Relaxed structures: YCoSi

One point defect at a time was put into YCoSi: Si-on-Co antisite; Y vacancy. The perfect cell has 24 atoms. Its lattice was held, and the atoms relaxed.

YCoSi (P4/nmm), relaxed in PBEsol (our DFT code):
{"group": "P4/nmm", "origin": 2, "cell": {"a": 3.903, "c": 6.637}, "sites": [["Co", "2a", 0.25, 0.75, 0], ["Si", "2c", 0.25, 0.25, 0.813], ["Y", "2c", 0.25, 0.25, 0.3203]]}

A neutral Si-on-Co antisite in YCoSi (P4/nmm), 24-atom cell, spin-polarized, relaxed in PBEsol (our DFT code):
{"group": "I-4m2", "cell": {"a": 7.805, "c": 13.274}, "sites": [["Co", "2b", 0, 0, 0.5], ["Co", "4f", 0, 0.5, 0.0022], ["Co", "8g", 0.2467, 0.2467, 0], ["Si", "2a", 0, 0, 0], ["Si", "8i", 0, 0.2511, 0.5907], ["Si", "8i", 0, 0.2574, 0.1015], ["Y", "8i", 0, 0.2428, 0.3393], ["Y", "8i", 0, 0.2532, 0.8373]]}

A neutral Si-on-Co antisite in YCoSi (P4/nmm), 24-atom cell, spin-polarized, relaxed in r2SCAN (VASP) (doubtful):
{"group": "I-4m2", "cell": {"a": 7.757, "c": 13.962}, "sites": [["Co", "2b", 0, 0, 0.5], ["Co", "4f", 0, 0.5, 0.0034], ["Co", "8g", 0.2425, 0.2425, 0], ["Si", "2a", 0, 0, 0], ["Si", "8i", 0, 0.2508, 0.5847], ["Si", "8i", 0, 0.2573, 0.1], ["Y", "8i", 0, 0.2404, 0.3395], ["Y", "8i", 0, 0.2574, 0.8377]]}

A neutral Y vacancy in YCoSi (P4/nmm), 24-atom cell, relaxed in PBEsol (our DFT code):
{"group": "I4mm", "cell": {"a": 7.805, "c": 13.274}, "sites": [["Co", "8d", 0, 0.2468, 0.9997], ["Co", "8d", 0, 0.2516, 0.5011], ["Si", "2a", 0, 0, 0.4148], ["Si", "2a", 0, 0, 0.903], ["Si", "4b", 0, 0.5, 0.4086], ["Si", "8c", 0.2459, 0.2459, 0.0937], ["Y", "2a", 0, 0, 0.6605], ["Y", "4b", 0, 0.5, 0.1587], ["Y", "8c", 0.2466, 0.2466, 0.3373]]}

A neutral Y vacancy in YCoSi (P4/nmm), 24-atom cell, relaxed in r2SCAN (VASP):
{"group": "I4mm", "cell": {"a": 7.757, "c": 13.962}, "sites": [["Co", "8d", 0, 0.2473, 0.9992], ["Co", "8d", 0, 0.2515, 0.5009], ["Si", "2a", 0, 0, 0.4177], ["Si", "2a", 0, 0, 0.9073], ["Si", "4b", 0, 0.5, 0.4126], ["Si", "8c", 0.2453, 0.2453, 0.0899], ["Y", "2a", 0, 0, 0.6567], ["Y", "4b", 0, 0.5, 0.1554], ["Y", "8c", 0.2479, 0.2479, 0.3406]]}
